Relaxed structures: Ba2SnTiO6

A uniaxial stress strained Ba2SnTiO6 along [001]. Positive strain is tensile. Indices refer to the conventional cell of the ordered crystal (Amm2). On the cubic axes of the simpler crystal in which Ti and Sn aren't told apart, [001] is of the type <110>. The atoms and the rest of the lattice relaxed, so that the only stress is the imposed one.

Ba2SnTiO6 (Amm2), +0.5% uniaxial strain along [001], relaxed in PBEsol:
{"group": "Amm2", "cell": {"a": 8.024, "b": 5.766, "c": 5.821}, "sites": [["Ba", "4c", 0.2559, 0, 0.0031], ["O", "4c", 0.259, 0, 0.4874], ["O", "4d", 0, 0.2494, 0.7454], ["O", "4e", 0.5, 0.2421, 0.7336], ["Sn", "2a", 0, 0, 0.4958], ["Ti", "2b", 0.5, 0, 0.525]]}

Ba2SnTiO6 (Amm2), +1% uniaxial strain along [001], relaxed in PBEsol:
{"group": "Amm2", "cell": {"a": 8.012, "b": 5.764, "c": 5.85}, "sites": [["Ba", "4c", 0.2558, 0, 0.0036], ["O", "4c", 0.259, 0, 0.4868], ["O", "4d", 0, 0.2494, 0.7453], ["O", "4e", 0.5, 0.2418, 0.7332], ["Sn", "2a", 0, 0, 0.4958], ["Ti", "2b", 0.5, 0, 0.5262]]}

Ba2SnTiO6 (Amm2), +1.5% uniaxial strain along [001], relaxed in PBEsol:
{"group": "Amm2", "cell": {"a": 8.0, "b": 5.763, "c": 5.879}, "sites": [["Ba", "4c", 0.2556, 0, 0.0042], ["O", "4c", 0.259, 0, 0.4861], ["O", "4d", 0, 0.2494, 0.7452], ["O", "4e", 0.5, 0.2415, 0.7328], ["Sn", "2a", 0, 0, 0.4958], ["Ti", "2b", 0.5, 0, 0.5273]]}

Ba2SnTiO6 (Amm2), +1.5% uniaxial strain along [001], other dimensions held, relaxed in PBEsol:
{"group": "Amm2", "cell": {"a": 8.036, "b": 5.768, "c": 5.879}, "sites": [["Ba", "4c", 0.2557, 0, 0.0042], ["O", "4c", 0.259, 0, 0.4865], ["O", "4d", 0, 0.2495, 0.7452], ["O", "4e", 0.5, 0.2414, 0.7323], ["Sn", "2a", 0, 0, 0.4959], ["Ti", "2b", 0.5, 0, 0.5273]]}
